Crystal record: GaSbSSe2 (P3m1)

This crystal was derived from InSbSSe2 (Cm; itself made from In2Se3 by substitution) by replacing In by Ga.

How was it computed?
Our DFT code relaxed the cell in r2SCAN+D3(BJ), with our DFT code's soft PAW datasets, plane waves to 500 eV, Gaussian smearing of 0.1 eV. A copy was also relaxed with the hybrid HSE06+D3(BJ) (our DFT code) and rVV10 (our DFT code).

Computing times, on virtual CPUs of a shared AMD EPYC server
Method | k-points | One run
r2SCAN+D3(BJ) (our DFT code) | 11×11×4 | 46 s on 1 CPU
r2SCAN+D3(BJ) (VASP) | 11×11×4 | not given
rVV10 (our DFT code) | 11×11×4 | 31 s on 1 CPU
r2SCAN+rVV10 (VASP) | 11×11×4 | not given
HSE06+D3(BJ) (our DFT code) | 4×4×2 | 40 s on 1 CPU
One run is the wall time to compute the 5-atom cell from scratch, at fixed geometry with those k-points, plus any analysis of its bands, orbitals and charges, which differs between methods. Semilocal runs correct the energies, forces and stresses of HSE06+D3(BJ) (our DFT code) for a coarse k-mesh, and a single run's time leaves them out.

A machine-learned potential finds that this structure, once disturbed, distorts and gains at least 26 meV per atom. Spin-orbit coupling is left out of the properties listed below, though the crystal holds Sb. The formation energy's elemental references include the S8 molecule. HSE06+D3(BJ) (our DFT code): In tests on layered crystals, this functional made a layer's own lattice about 1% too small, and put the layers about 3% too close. The HSE06+D3(BJ) k-mesh is coarse, which can put its gap about 0.05 eV off. The density of states is a broadened average over interpolated bands, and can be 20% or more from the value at the Fermi level itself.

Where are the atoms?
The crystal is trigonal (P3m1). Its primitive cell in POSCAR format:
GaSbSSe2
1.0
1.9039 3.2977 0
3.8078 0 0
0 0 -9.3078
S Se Ga Sb
1 2 1 1
Direct
0 0 0.9805
0.6667 0.6667 0.35
0.3333 0.3333 0.6817
0.6667 0.6667 0.8115
0.3333 0.3333 0.1763

What does the calculation predict?
Band gap (eV): r2SCAN+D3(BJ) gives 0.14, HSE06+D3(BJ) gives 0.22, rVV10 gives 0.00
Formation energy (eV/atom): r2SCAN+D3(BJ) gives −0.431, HSE06+D3(BJ) gives −0.446, rVV10 gives −0.368
Volume per atom (Å³): r2SCAN+D3(BJ) gives 23.38, HSE06+D3(BJ) gives 22.36, rVV10 gives 24.59
Density of states at E_F (states/eV per atom): rVV10 gives 0.05
Highest phonon at Γ (cm⁻¹): r2SCAN+D3(BJ) gives 243, rVV10 gives 218

What is known of its stability?
At 0 K, r2SCAN+D3(BJ) finds a vibration that is very soft or unstable.